Relaxed structures: InAlAsSb

Films of InAlAsSb with (11-20) faces were cut to different thicknesses. Each has the bulk's composition, and bare surfaces. Indices refer to the conventional cell of the ordered crystal (R3m). The in-plane lattice was held at the bulk's, and all atoms relaxed.

The (11-20) surface of InAlAsSb (R3m), 4.3 Å film, relaxed in PBEsol (GPAW):
8
Lattice="7.5132 -0.0015 0 -2.459 7.0293 0 0 0 15.1493" pbc="T T F"
Sb 1.577 6.946 5.999
As -1.108 3.313 6.463
Al 6.097 1.017 7.286
In 1.049 4.537 7.326
In 2.279 1.022 7.823
Al 4.868 4.532 7.864
As -2.337 6.828 8.686
Sb 2.806 3.432 9.15

The (11-20) surface of InAlAsSb (R3m), 6.4 Å film, relaxed in PBEsol (GPAW):
12
Lattice="7.5132 -0.0015 0 -2.459 7.0293 0 0 0 17.2986" pbc="T T F"
Sb 3.819 0.142 6.062
As 6.178 3.429 6.435
In 1.022 4.511 6.81
Al 6.126 1.046 7.063
In 2.686 0.631 8.649
Sb 2.807 3.432 8.649
Al 5.365 4.232 8.649
As -2.358 6.827 8.649
Al 6.126 1.046 10.235
In 1.022 4.511 10.488
As 6.178 3.429 10.864
Sb 3.819 0.142 11.237

The (11-20) surface of InAlAsSb (R3m), 8.6 Å film, relaxed in PBEsol (GPAW):
16
Lattice="7.5132 -0.0015 0 -2.459 7.0293 0 0 0 19.4479" pbc="T T F"
Sb 3.867 0.105 5.891
As 6.181 3.442 6.553
In 1.001 4.594 6.975
Al 6.019 1.056 7.175
In 2.539 0.735 8.307
Al 5.273 4.317 8.669
As 5.102 6.877 8.679
Sb 2.734 3.468 8.815
Sb 1.504 6.983 10.633
Al 6.503 0.802 10.779
As 6.332 3.362 10.769
In 1.309 4.25 11.141
Al 4.789 4.571 12.273
In 2.231 1.08 12.473
As 4.952 6.957 12.895
Sb 2.637 3.619 13.557
